Computed properties of CrMnSb2O8 (Cmmm)

The starting structure is a calculated one from the Alexandria database (agm004904074).

Method
r2SCAN: meta-GGA DFT (VASP), gave the structure
HSE06: hybrid DFT (VASP), at the r2SCAN geometry
PBEsol: plane-wave DFT (Quantum ESPRESSO), relaxed for itself
PET-OMat-S: machine-learned potential, relaxed for itself

Computing times, on virtual CPUs of a shared Intel Xeon server
Method | k-points | One run
r2SCAN (VASP) | 8×8×6 | not given
r2SCAN (GPAW) | 8×8×6 | 14 min on 8 CPUs
PBEsol (Quantum ESPRESSO) | 8×8×6 | not given
HSE06 (VASP) | 4×4×3 | not given
HSEsol (VASP) | 4×4×3 | not given
PET-OMat-S | n/a | under 1 s on 1 CPU
PBEsol+DMFT (w2dynamics) | 8×8×6 | not given
One run is the wall time to compute the 12-atom cell from scratch, at fixed geometry with those k-points, plus any analysis of its bands, orbitals and charges, which differs between methods. DMFT's k-points and times are for primitive cells, which can have fewer atoms, and one run covers its bands and all the iterations of its loop.

Spin-orbit coupling is left out of the properties listed below, though the crystal holds Sb. The formation energy's elemental references include antiferromagnetic fcc Mn. The density of states is a broadened average over interpolated bands, and can be 20% or more from the value at the Fermi level itself. The spins were started parallel, and another order may lie lower.

Properties
Property | Method and value
Band gap (eV) | r2SCAN gives 0.04, HSE06 gives 1.98, PBEsol gives 0.00
Formation energy (eV/atom) | r2SCAN gives −1.901
Spin moment per atom (μB) | r2SCAN gives 0.58, HSE06 gives 0.58, PBEsol gives 0.56
Volume per atom (Å³) | r2SCAN gives 11.01, PBEsol gives 10.94, PET-OMat-S gives 11.51
Bulk modulus (GPa) | PET-OMat-S gives 164
Density of states within 0.4 eV of E_F (states/eV per atom) | PBEsol gives 0.25

The r2SCAN gap is so narrow that the bands may be crossed or inverted. Dynamical mean-field theory (PBEsol+DMFT in w2dynamics; U = 5.7 eV and J = 0.7 eV on Cr d; U = 6.8 eV and J = 0.76 eV on Mn d; a static U of 8 eV on O p and 2 eV on Sb p) describes the paramagnet at 600 K. Such results depend on U and J, and a gap is typically 0.6 eV off. The paramagnet is an insulator, whose states are 66% Cr and Mn d just below the gap and 65% just above. It has a gap of about 1.5 eV and unscreened d moments of up to 3.9 μB.

Stability
At 0 K, PET-OMat-S finds no imaginary vibration in a supercell of 48 atoms.

Structure
Orthorhombic, Cmmm (No. 65), with a = 6.425 Å, b = 6.749 Å, c = 6.096 Å
O 4i (0, 0.311, 0), 4j (0, 0.306, 1/2), 8o (0.193, 0, 0.248)
Cr 2d (0, 0, 1/2)
Mn 2a (0, 0, 0)
Sb 4l (0, 1/2, 0.248)